Relaxed structures: SnGeSi

In SnGeSi, one Sn atom in 8 (next to 4 Ge) was replaced by Al or Tl. All runs used one cell of 24 atoms, in which the atoms and the lattice relaxed.

Al substituting for Sn (next to 4 Ge) in SnGeSi (P3m1), 1 in 8, relaxed in r2SCAN:
{"group": "P3m1", "cell": {"a": 8.238, "c": 10.277}, "sites": [["Al", "1a", 0, 0, 0.7544], ["Ge", "1a", 0, 0, 0.5139], ["Ge", "1c", "2/3", "1/3", 0.8505], ["Ge", "3d", 0.1579, 0.3158, 0.8489], ["Ge", "3d", 0.5006, 0.0011, 0.5027], ["Si", "1b", "1/3", "2/3", 0.1494], ["Si", "1c", "2/3", "1/3", 0.0843], ["Si", "3d", 0.1665, 0.3331, 0.0818], ["Si", "3d", 0.3326, 0.1663, 0.1516], ["Sn", "1b", "1/3", "2/3", 0.4034], ["Sn", "3d", 0.0056, 0.5028, 0.7578], ["Sn", "3d", 0.3281, 0.1641, 0.4053]]}

Al substituting for Sn (next to 4 Ge) in SnGeSi (P3m1), 1 in 8, relaxed in PBEsol:
{"group": "P3m1", "cell": {"a": 8.212, "c": 10.265}, "sites": [["Al", "1a", 0, 0, 0.7534], ["Ge", "1a", 0, 0, 0.5132], ["Ge", "1c", "2/3", "1/3", 0.8504], ["Ge", "3d", 0.1574, 0.3149, 0.8496], ["Ge", "3d", 0.5006, 0.0012, 0.5031], ["Si", "1b", "1/3", "2/3", 0.1493], ["Si", "1c", "2/3", "1/3", 0.0843], ["Si", "3d", 0.1666, 0.3331, 0.0825], ["Si", "3d", 0.3328, 0.1664, 0.1512], ["Sn", "1b", "1/3", "2/3", 0.4028], ["Sn", "3d", 0.0064, 0.5032, 0.7581], ["Sn", "3d", 0.3284, 0.1642, 0.4044]]}

Tl substituting for Sn (next to 4 Ge) in SnGeSi (P3m1), 1 in 8, relaxed in r2SCAN:
{"group": "P3m1", "cell": {"a": 8.291, "c": 10.359}, "sites": [["Ge", "1a", 0, 0, 0.4952], ["Ge", "1c", "2/3", "1/3", 0.8498], ["Ge", "3d", 0.1656, 0.3313, 0.8549], ["Ge", "3d", 0.5003, 0.0005, 0.5025], ["Si", "1b", "1/3", "2/3", 0.1556], ["Si", "1c", "2/3", "1/3", 0.0815], ["Si", "3d", 0.1675, 0.335, 0.0858], ["Si", "3d", 0.3353, 0.1676, 0.1511], ["Sn", "1b", "1/3", "2/3", 0.4074], ["Sn", "3d", 0.0026, 0.5013, 0.7568], ["Sn", "3d", 0.3346, 0.1673, 0.4034], ["Tl", "1a", 0, 0, 0.747]]}

Tl substituting for Sn (next to 4 Ge) in SnGeSi (P3m1), 1 in 8, relaxed in PBEsol:
{"group": "P3m1", "cell": {"a": 8.267, "c": 10.336}, "sites": [["Ge", "1a", 0, 0, 0.4946], ["Ge", "1c", "2/3", "1/3", 0.8498], ["Ge", "3d", 0.1648, 0.3297, 0.8554], ["Ge", "3d", 0.5002, 0.0004, 0.5029], ["Si", "1b", "1/3", "2/3", 0.155], ["Si", "1c", "2/3", "1/3", 0.0818], ["Si", "3d", 0.1674, 0.3348, 0.0868], ["Si", "3d", 0.3354, 0.1677, 0.1505], ["Sn", "1b", "1/3", "2/3", 0.4066], ["Sn", "3d", 0.0034, 0.5017, 0.7572], ["Sn", "3d", 0.3351, 0.1676, 0.4026], ["Tl", "1a", 0, 0, 0.7459]]}
